Relaxed structures: WMo2N3

Biaxial strain was applied to WMo2N3 in the (0001) plane. Positive strain is tensile. The atoms and the rest of the lattice relaxed, so that the only stress is the imposed one.

WMo2N3 (P-3m1), -1.6% biaxial strain in the (0001) plane, relaxed in PBEsol (VASP):
{"group": "P-3m1", "cell": {"a": 2.787, "c": 17.208}, "sites": [["Mo", "1a", 0, 0, 0], ["Mo", "1b", 0, 0, 0.5], ["Mo", "2c", 0, 0, 0.1653], ["N", "2d", "1/3", "2/3", 0.2497], ["N", "2d", "1/3", "2/3", 0.5839], ["N", "2d", "1/3", "2/3", 0.917], ["W", "2c", 0, 0, 0.3327]]}

WMo2N3 (P-3m1), -0.8% biaxial strain in the (0001) plane, relaxed in PBEsol (VASP):
{"group": "P-3m1", "cell": {"a": 2.81, "c": 17.118}, "sites": [["Mo", "1a", 0, 0, 0], ["Mo", "1b", 0, 0, 0.5], ["Mo", "2c", 0, 0, 0.1653], ["N", "2d", "1/3", "2/3", 0.2498], ["N", "2d", "1/3", "2/3", 0.584], ["N", "2d", "1/3", "2/3", 0.917], ["W", "2c", 0, 0, 0.3327]]}

WMo2N3 (P-3m1), +0.8% biaxial strain in the (0001) plane, relaxed in PBEsol (VASP):
{"group": "P-3m1", "cell": {"a": 2.855, "c": 16.952}, "sites": [["Mo", "1a", 0, 0, 0], ["Mo", "1b", 0, 0, 0.5], ["Mo", "2c", 0, 0, 0.1653], ["N", "2d", "1/3", "2/3", 0.25], ["N", "2d", "1/3", "2/3", 0.584], ["N", "2d", "1/3", "2/3", 0.917], ["W", "2c", 0, 0, 0.3328]]}

WMo2N3 (P-3m1), +1.6% biaxial strain in the (0001) plane, relaxed in PBEsol (VASP):
{"group": "P-3m1", "cell": {"a": 2.878, "c": 16.879}, "sites": [["Mo", "1a", 0, 0, 0], ["Mo", "1b", 0, 0, 0.5], ["Mo", "2c", 0, 0, 0.1653], ["N", "2d", "1/3", "2/3", 0.2501], ["N", "2d", "1/3", "2/3", 0.5841], ["N", "2d", "1/3", "2/3", 0.9169], ["W", "2c", 0, 0, 0.3328]]}

WMo2N3 (P-3m1), +1.6% biaxial strain in the (0001) plane, other dimensions held, relaxed in PBEsol (VASP):
{"group": "P-3m1", "cell": {"a": 2.878, "c": 17.03}, "sites": [["Mo", "1a", 0, 0, 0], ["Mo", "1b", 0, 0, 0.5], ["Mo", "2c", 0, 0, 0.1652], ["N", "2d", "1/3", "2/3", 0.2502], ["N", "2d", "1/3", "2/3", 0.5841], ["N", "2d", "1/3", "2/3", 0.9169], ["W", "2c", 0, 0, 0.3328]]}
